Relaxed structures: TiCo4Al

In TiCo4Al, every Co atom was replaced by Ni, Ir or Pt. Each began in the structure of TiCo4Al, and the atoms and the lattice relaxed within its symmetry.

TiNi4Al (F-43m), unstable to distortion according to a learned potential, relaxed in PBEsol (VASP):
{"group": "F-43m", "cell": {"a": 6.575}, "sites": [["Al", "4c", 0.25, 0.25, 0.25], ["Ni", "16e", 0.1248, 0.1248, 0.6248], ["Ti", "4a", 0, 0, 0]]}

TiIr4Al (F-43m), unstable to distortion according to a learned potential, relaxed in PBEsol (VASP):
{"group": "F-43m", "cell": {"a": 7.211}, "sites": [["Al", "4c", 0.25, 0.25, 0.25], ["Ir", "16e", 0.1246, 0.1246, 0.6246], ["Ti", "4a", 0, 0, 0]]}

TiPt4Al (F-43m), unstable to distortion according to a learned potential, relaxed in PBEsol (VASP):
{"group": "F-43m", "cell": {"a": 7.307}, "sites": [["Al", "4c", 0.25, 0.25, 0.25], ["Pt", "16e", 0.125, 0.125, 0.625], ["Ti", "4a", 0, 0, 0]]}

TiIr4Al (F-43m), held on the lattice of TiCo4Al, relaxed in r2SCAN (VASP):
{"group": "F-43m", "cell": {"a": 6.529}, "sites": [["Al", "4c", 0.25, 0.25, 0.25], ["Ir", "16e", 0.1247, 0.1247, 0.6247], ["Ti", "4a", 0, 0, 0]]}

TiIr4Al (F-43m), held on the lattice of TiCo4Al, relaxed in PBEsol (VASP):
{"group": "F-43m", "cell": {"a": 6.508}, "sites": [["Al", "4c", 0.25, 0.25, 0.25], ["Ir", "16e", 0.1248, 0.1248, 0.6248], ["Ti", "4a", 0, 0, 0]]}
